Orthorhombic LiNaNb2Se6 from first principles

This crystal was derived from KNaTa2O6 (Amm2; itself made from KNbO3 by substitution) by replacing K by Li, then replacing O by Se, then replacing Ta by Nb.

Method
r2SCAN: meta-GGA DFT (VASP), gave the structure
HSE06@PBE: hybrid DFT (GPAW), at the r2SCAN geometry
PBEsol: plane-wave DFT (GPAW), relaxed for itself

Computing times, on virtual CPUs of a shared Intel Xeon server
Method | k-points | One run
r2SCAN (VASP) | 3×4×4 | not given
r2SCAN (GPAW) | 3×4×4 | 4.2 min on 4 CPUs
PBEsol (GPAW) | 3×4×4 | 2.3 min on 2 CPUs
r2SCAN (GPAW, second run) | 3×4×4 | 8.2 min on 6 CPUs
HSE06@PBE (GPAW) | 2×2×2 | 64 s on 2 CPUs
One run is the wall time to compute the 10-atom cell from scratch, at fixed geometry with those k-points, plus any analysis of its bands, orbitals and charges, which differs between methods.

A machine-learned potential finds that this structure, once disturbed, distorts and gains at least 16 meV per atom. The last r2SCAN run on this cell left a force of 0.06 eV/Å, so it isn't at rest in the electronic state that this run found.

Structure
The crystal is orthorhombic (Amm2). Its primitive cell in JSON:
{"lattice_angstrom": [[0.0, 0.0, 8.0781], [-6.6912, -1.4762, 0.0], [-1.4759, -6.6912, 0.0]], "species": ["Se", "Se", "Se", "Se", "Se", "Se", "Na", "Li", "Nb", "Nb"], "fractional": [[0.7468, 0.5838, 0.0912], [0.7468, 0.0912, 0.5838], [0.0, 0.0833, 0.0833], [0.2532, 0.5838, 0.0912], [0.2532, 0.0912, 0.5838], [0.5, 0.0868, 0.0868], [0.0, 0.4437, 0.4437], [0.5, 0.3342, 0.3342], [0.7483, 0.959, 0.959], [0.2517, 0.959, 0.959]]}

Properties
Band gap (eV): r2SCAN gives 0.96, HSE06@PBE gives 1.71, PBEsol gives 0.57
Formation energy (eV/atom): r2SCAN gives −0.849, PBEsol gives −0.613
Volume per atom (Å³): r2SCAN gives 34.41, PBEsol gives 31.86
Harmonic-mean electron mass (m_e): r2SCAN gives 0.735, PBEsol gives 0.589

In r2SCAN the gap is indirect; the valence edge is mainly Se p; the conduction edge is mainly Nb d.

Stability
At 0 K, the machine-learned potential PET-OMat-S finds a vibration that is very soft or unstable.